Relaxed structures: BVO4

In BVO4, every V atom was replaced by Nb or Ta. Each began in the structure of BVO4, and the atoms and the lattice relaxed within its symmetry.

BVO4 (I-4), relaxed in HSE06 (our DFT code):
{"group": "I-4", "cell": {"a": 4.932, "c": 7.211}, "sites": [["B", "2d", 0, 0.5, 0.75], ["O", "8g", 0.0753, 0.2702, 0.866], ["V", "2a", 0, 0, 0]]}

BVO4 (I-4), relaxed in r2SCAN (our DFT code):
{"group": "I-4", "cell": {"a": 4.822, "c": 7.225}, "sites": [["B", "2d", 0, 0.5, 0.75], ["O", "8g", 0.0998, 0.2727, 0.8658], ["V", "2a", 0, 0, 0]]}

BVO4 (I-4), relaxed in AM05 (VASP):
{"group": "I-4", "cell": {"a": 5.026, "c": 7.267}, "sites": [["B", "2d", 0, 0.5, 0.75], ["O", "8g", 0.0608, 0.2703, 0.8656], ["V", "2a", 0, 0, 0]]}

BVO4 (I-4), relaxed in vdW-DF3-opt1 (Quantum ESPRESSO):
{"group": "I-4", "cell": {"a": 4.739, "c": 7.248}, "sites": [["B", "2d", 0, 0.5, 0.75], ["O", "8g", 0.1149, 0.2741, 0.8659], ["V", "2a", 0, 0, 0]]}

BVO4 (I-4), relaxed in SCAN (VASP):
{"group": "I-4", "cell": {"a": 4.857, "c": 7.214}, "sites": [["B", "2d", 0, 0.5, 0.75], ["O", "8g", 0.0949, 0.2728, 0.8657], ["V", "2a", 0, 0, 0]]}

BVO4 (I-4), relaxed in HSEsol (our DFT code):
{"group": "I-4", "cell": {"a": 4.914, "c": 7.182}, "sites": [["B", "2d", 0, 0.5, 0.75], ["O", "8g", 0.0745, 0.2701, 0.866], ["V", "2a", 0, 0, 0]]}

BVO4 (I-4), relaxed in LDA+U (SIESTA):
{"group": "I-4", "cell": {"a": 4.691, "c": 7.21}, "sites": [["B", "2d", 0, 0.5, 0.75], ["O", "8g", 0.1181, 0.2749, 0.8658], ["V", "2a", 0, 0, 0]]}

BNbO4 (I-4), relaxed in PBEsol (our DFT code):
{"group": "I-4", "cell": {"a": 5.372, "c": 7.596}, "sites": [["B", "2d", 0, 0.5, 0.75], ["Nb", "2a", 0, 0, 0], ["O", "8g", 0.0032, 0.278, 0.861]]}

BNbO4 (I-4), relaxed in r2SCAN (our DFT code):
{"group": "I-4", "cell": {"a": 5.371, "c": 7.597}, "sites": [["B", "2d", 0, 0.5, 0.75], ["Nb", "2a", 0, 0, 0], ["O", "8g", 0.0056, 0.2783, 0.8609]]}

BNbO4 (started in I-4), relaxed in AM05 (VASP):
{"group": "F-43m", "cell": {"a": 7.596}, "sites": [["B", "4d", 0.25, 0.25, 0.75], ["Nb", "4a", 0, 0, 0], ["O", "16e", 0.1389, 0.1389, 0.8611]]}

BNbO4 (I-4), relaxed in vdW-DF3-opt1 (Quantum ESPRESSO):
{"group": "I-4", "cell": {"a": 5.264, "c": 7.592}, "sites": [["B", "2d", 0, 0.5, 0.75], ["Nb", "2a", 0, 0, 0], ["O", "8g", 0.0579, 0.7199, 0.861]]}

BNbO4 (I-4), relaxed in SCAN (VASP):
{"group": "I-4", "cell": {"a": 5.29, "c": 7.567}, "sites": [["B", "2d", 0, 0.5, 0.75], ["Nb", "2a", 0, 0, 0], ["O", "8g", 0.0442, 0.7208, 0.861]]}

BNbO4 (I-4), relaxed in HSEsol (our DFT code):
{"group": "I-4", "cell": {"a": 5.331, "c": 7.541}, "sites": [["B", "2d", 0, 0.5, 0.75], ["Nb", "2a", 0, 0, 0], ["O", "8g", 0.0009, 0.7222, 0.8611]]}

BNbO4 (I-4), relaxed in LDA+U (SIESTA):
{"group": "I-4", "cell": {"a": 5.352, "c": 7.568}, "sites": [["B", "2d", 0, 0.5, 0.75], ["Nb", "2a", 0, 0, 0], ["O", "8g", 0.0005, 0.7215, 0.8607]]}

BTaO4 (F-43m), relaxed in PBEsol (our DFT code):
{"group": "F-43m", "cell": {"a": 7.602}, "sites": [["B", "4c", 0.25, 0.25, 0.25], ["O", "16e", 0.1392, 0.1392, 0.1392], ["Ta", "4a", 0, 0, 0]]}

BTaO4 (F-43m), relaxed in AM05 (VASP):
{"group": "F-43m", "cell": {"a": 7.61}, "sites": [["B", "4c", 0.25, 0.25, 0.25], ["O", "16e", 0.1392, 0.1392, 0.1392], ["Ta", "4a", 0, 0, 0]]}

BTaO4 (F-43m), relaxed in vdW-DF3-opt1 (Quantum ESPRESSO):
{"group": "F-43m", "cell": {"a": 7.621}, "sites": [["B", "4d", 0.25, 0.25, 0.75], ["O", "16e", 0.1394, 0.1394, 0.8606], ["Ta", "4a", 0, 0, 0]]}

BTaO4 (F-43m), relaxed in SCAN (VASP):
{"group": "F-43m", "cell": {"a": 7.58}, "sites": [["B", "4d", 0.25, 0.25, 0.75], ["O", "16e", 0.1392, 0.1392, 0.8608], ["Ta", "4a", 0, 0, 0]]}

BTaO4 (F-43m), relaxed in HSEsol (our DFT code):
{"group": "F-43m", "cell": {"a": 7.553}, "sites": [["B", "4d", 0.25, 0.25, 0.75], ["O", "16e", 0.1392, 0.1392, 0.8608], ["Ta", "4a", 0, 0, 0]]}

BTaO4 (F-43m), relaxed in LDA+U (SIESTA):
{"group": "F-43m", "cell": {"a": 7.548}, "sites": [["B", "4d", 0.25, 0.25, 0.75], ["O", "16e", 0.1391, 0.1391, 0.8609], ["Ta", "4a", 0, 0, 0]]}

BNbO4 (I-4), held on the lattice of BVO4, relaxed in HSE06 (our DFT code):
{"group": "I-4", "cell": {"a": 4.932, "c": 7.21}, "sites": [["B", "2d", 0, 0.5, 0.75], ["Nb", "2a", 0, 0, 0], ["O", "8g", 0.1194, 0.287, 0.863]]}

BNbO4 (I-4), held on the lattice of BVO4, relaxed in PBEsol (our DFT code):
{"group": "I-4", "cell": {"a": 4.98, "c": 7.253}, "sites": [["B", "2d", 0, 0.5, 0.75], ["Nb", "2a", 0, 0, 0], ["O", "8g", 0.1154, 0.2867, 0.8628]]}

BNbO4 (I-4), held on the lattice of BVO4, relaxed in r2SCAN (our DFT code):
{"group": "I-4", "cell": {"a": 4.822, "c": 7.226}, "sites": [["B", "2d", 0, 0.5, 0.75], ["Nb", "2a", 0, 0, 0], ["O", "8g", 0.1378, 0.2901, 0.8629]]}

BNbO4 (I-4), held on the lattice of BVO4, relaxed in AM05 (VASP):
{"group": "I-4", "cell": {"a": 5.025, "c": 7.268}, "sites": [["B", "2d", 0, 0.5, 0.75], ["Nb", "2a", 0, 0, 0], ["O", "8g", 0.1079, 0.2854, 0.8628]]}

BNbO4 (I-4), held on the lattice of BVO4, relaxed in vdW-DF3-opt1 (Quantum ESPRESSO):
{"group": "I-4", "cell": {"a": 4.735, "c": 7.248}, "sites": [["B", "2d", 0, 0.5, 0.75], ["Nb", "2a", 0, 0, 0], ["O", "8g", 0.1506, 0.2919, 0.863]]}

BNbO4 (I-4), held on the lattice of BVO4, relaxed in SCAN (VASP):
{"group": "I-4", "cell": {"a": 4.855, "c": 7.214}, "sites": [["B", "2d", 0, 0.5, 0.75], ["Nb", "2a", 0, 0, 0], ["O", "8g", 0.1325, 0.2891, 0.8629]]}

BNbO4 (I-4), held on the lattice of BVO4, relaxed in HSEsol (our DFT code):
{"group": "I-4", "cell": {"a": 4.913, "c": 7.182}, "sites": [["B", "2d", 0, 0.5, 0.75], ["Nb", "2a", 0, 0, 0], ["O", "8g", 0.1198, 0.2871, 0.863]]}

BNbO4 (I-4), held on the lattice of BVO4, relaxed in LDA+U (SIESTA):
{"group": "I-4", "cell": {"a": 4.691, "c": 7.21}, "sites": [["B", "2d", 0, 0.5, 0.75], ["Nb", "2a", 0, 0, 0], ["O", "8g", 0.1527, 0.293, 0.8633]]}
